Computed properties of Li4ZnCdCl8 (F-43m)

This crystal was built from Li2ZnCl4 (Fd-3m) by replacing 50% of the Zn by Cd in an ordered pattern.

How was it computed?
PBEsol: plane-wave DFT (GPAW), gave the structure
HSE06+D3(BJ): hybrid DFT (VASP), at the PBEsol geometry
SevenNet-l3i5: machine-learned potential, relaxed for itself

Computing times, on virtual CPUs of a shared server
Method | k-points | One run
PBEsol (GPAW) | 4×4×4 | 81 s on 2 CPUs
SCAN (GPAW) | 4×4×4 | 4.6 min on 2 CPUs
HSE06+D3(BJ) (VASP) | 3×3×3 | not given
SevenNet-l3i5 | n/a | under 1 s on 1 CPU
One run is the wall time to compute the 14-atom cell from scratch, at fixed geometry with those k-points, plus any analysis of its bands, orbitals and charges, which differs between methods.

What does the calculation predict?
Property | Method and value
Band gap (eV) | PBEsol gives 3.88, HSE06+D3(BJ) gives 5.52
Formation energy (eV/atom) | PBEsol gives −1.562, SevenNet-l3i5 gives −1.536
Volume per atom (Å³) | PBEsol gives 20.20, SevenNet-l3i5 gives 21.55
Bulk modulus (GPa) | PBEsol gives 35, SevenNet-l3i5 gives 29

In PBEsol the gap is direct; the valence edge is mainly Cl p; the conduction edge is mainly Cd s and Cl s.

What is known of its stability?
At 0 K, PBEsol finds no imaginary vibration at the zone centre. Its PBEsol energy of mixing from Li2ZnCl4 and Li2CdCl4 in the I41/amd structure is +4 meV/atom.

Where are the atoms?
The crystal is cubic (F-43m). Its primitive cell in extended XYZ format, in Å:
14
Lattice="0 5.2096 5.2096 5.2096 0 5.2096 5.2096 5.2096 0" pbc="T T T"
Li 3.904 3.904 6.515
Li 3.904 6.515 3.904
Li 6.515 6.515 6.515
Li 6.515 3.904 3.904
Cl 3.928 6.491 6.491
Cl 9.008 9.008 9.008
Cl 3.928 3.928 3.928
Cl 9.008 6.621 6.621
Cl 6.621 9.008 6.621
Cl 6.621 6.621 9.008
Cl 6.491 3.928 6.491
Cl 6.491 6.491 3.928
Cd 0 0 0
Zn 2.605 2.605 2.605